Relaxed structures: InGa5N6

In InGa5N6, every N atom was replaced by P, As or Sb. Each began in the structure of InGa5N6, and the atoms and the lattice relaxed within its symmetry.

InGa5P6 (Cm), relaxed in PBEsol (VASP):
{"group": "Cm", "cell": {"a": 14.478, "b": 3.88, "c": 9.288, "beta": 105.82}, "sites": [["Ga", "2a", 0.0548, 0.5, 0.1142], ["Ga", "2a", 0.2249, 0, 0.4391], ["Ga", "2a", 0.2797, 0, 0.0589], ["Ga", "2a", 0.387, 0.5, 0.7789], ["Ga", "2a", 0.4433, 0.5, 0.3855], ["In", "2a", 0.112, 0.5, 0.7224], ["P", "2a", 0.003, 0, 0.6458], ["P", "2a", 0.0695, 0, 0.2661], ["P", "2a", 0.1838, 0.5, 0.0011], ["P", "2a", 0.2411, 0.5, 0.5891], ["P", "2a", 0.349, 0, 0.3172], ["P", "2a", 0.4021, 0, 0.9316]]}

InGa5As6 (Cm), relaxed in PBEsol (VASP):
{"group": "Cm", "cell": {"a": 15.064, "b": 4.04, "c": 9.664, "beta": 105.85}, "sites": [["As", "2a", 0.0038, 0, 0.6465], ["As", "2a", 0.0694, 0, 0.266], ["As", "2a", 0.1835, 0.5, 0.0003], ["As", "2a", 0.2407, 0.5, 0.5894], ["As", "2a", 0.349, 0, 0.3173], ["As", "2a", 0.4021, 0, 0.9314], ["Ga", "2a", 0.0547, 0.5, 0.1141], ["Ga", "2a", 0.2248, 0, 0.4393], ["Ga", "2a", 0.2796, 0, 0.0586], ["Ga", "2a", 0.387, 0.5, 0.7788], ["Ga", "2a", 0.4435, 0.5, 0.3859], ["In", "2a", 0.1119, 0.5, 0.7225]]}
